Relaxed structures: PdAgO2

In PdAgO2, a fraction x of the Pd atoms was replaced by Pt. Every composition used one cell of 8 atoms with 2 of these sites, and the atoms and the lattice relaxed.

PdAgO2 (P2/m), relaxed in r2SCAN (VASP):
{"group": "P2/m", "cell": {"a": 6.203, "b": 3.025, "c": 6.348, "beta": 117.39}, "sites": [["Ag", "1a", 0, 0, 0], ["Ag", "1c", 0, 0, 0.5], ["O", "2m", 0.2615, 0, 0.3584], ["O", "2n", 0.4025, 0.5, 0.7637], ["Pd", "1d", 0.5, 0, 0], ["Pd", "1h", 0.5, 0.5, 0.5]]}

PdAgO2 (P2/m), relaxed in PBEsol (VASP):
{"group": "P2/m", "cell": {"a": 6.148, "b": 3.017, "c": 6.314, "beta": 117.74}, "sites": [["Ag", "1a", 0, 0, 0], ["Ag", "1c", 0, 0, 0.5], ["O", "2m", 0.2586, 0, 0.36], ["O", "2n", 0.4047, 0.5, 0.7651], ["Pd", "1d", 0.5, 0, 0], ["Pd", "1h", 0.5, 0.5, 0.5]]}

PdAgO2 (P2/m), relaxed in r2SCAN-L (VASP):
{"group": "P2/m", "cell": {"a": 6.231, "b": 3.045, "c": 6.377, "beta": 117.38}, "sites": [["Ag", "1a", 0, 0, 0], ["Ag", "1c", 0, 0, 0.5], ["O", "2m", 0.2611, 0, 0.3588], ["O", "2n", 0.4004, 0.5, 0.7633], ["Pd", "1d", 0.5, 0, 0], ["Pd", "1h", 0.5, 0.5, 0.5]]}

PdAgO2 (P2/m), relaxed in LDA (SIESTA):
{"group": "P2/m", "cell": {"a": 6.074, "b": 2.984, "c": 6.259, "beta": 117.44}, "sites": [["Ag", "1a", 0, 0, 0], ["Ag", "1c", 0, 0, 0.5], ["O", "2m", 0.2583, 0, 0.3586], ["O", "2n", 0.3986, 0.5, 0.7626], ["Pd", "1d", 0.5, 0, 0], ["Pd", "1h", 0.5, 0.5, 0.5]]}

PdPtAg2O4 (P2/m), relaxed in PBEsol (VASP):
{"group": "P2/m", "cell": {"a": 6.127, "b": 3.059, "c": 6.348, "beta": 117.97}, "sites": [["Ag", "1a", 0, 0, 0], ["Ag", "1c", 0, 0, 0.5], ["O", "2m", 0.2585, 0, 0.3638], ["O", "2n", 0.4101, 0.5, 0.7707], ["Pd", "1h", 0.5, 0.5, 0.5], ["Pt", "1d", 0.5, 0, 0]]}

PdPtAg2O4 (P2/m), relaxed in r2SCAN-L (VASP):
{"group": "P2/m", "cell": {"a": 6.227, "b": 3.082, "c": 6.417, "beta": 117.77}, "sites": [["Ag", "1a", 0, 0, 0], ["Ag", "1c", 0, 0, 0.5], ["O", "2m", 0.2606, 0, 0.3633], ["O", "2n", 0.4062, 0.5, 0.7688], ["Pd", "1h", 0.5, 0.5, 0.5], ["Pt", "1d", 0.5, 0, 0]]}

PdPtAg2O4 (P2/m), relaxed in LDA (SIESTA):
{"group": "P2/m", "cell": {"a": 6.052, "b": 3.031, "c": 6.287, "beta": 117.71}, "sites": [["Ag", "1a", 0, 0, 0], ["Ag", "1c", 0, 0, 0.5], ["O", "2m", 0.2584, 0, 0.3626], ["O", "2n", 0.4057, 0.5, 0.7691], ["Pd", "1h", 0.5, 0.5, 0.5], ["Pt", "1d", 0.5, 0, 0]]}

PtAgO2 (P2/m), relaxed in r2SCAN-L (VASP):
{"group": "P2/m", "cell": {"a": 6.279, "b": 3.119, "c": 6.396, "beta": 117.76}, "sites": [["Ag", "1a", 0, 0, 0], ["Ag", "1c", 0, 0, 0.5], ["O", "2m", 0.2651, 0, 0.3663], ["O", "2n", 0.4075, 0.5, 0.7678], ["Pt", "1d", 0.5, 0, 0], ["Pt", "1h", 0.5, 0.5, 0.5]]}

PtAgO2 (P2/m), relaxed in LDA (SIESTA):
{"group": "P2/m", "cell": {"a": 6.102, "b": 3.067, "c": 6.261, "beta": 117.69}, "sites": [["Ag", "1a", 0, 0, 0], ["Ag", "1c", 0, 0, 0.5], ["O", "2m", 0.2636, 0, 0.366], ["O", "2n", 0.4072, 0.5, 0.7683], ["Pt", "1d", 0.5, 0, 0], ["Pt", "1h", 0.5, 0.5, 0.5]]}
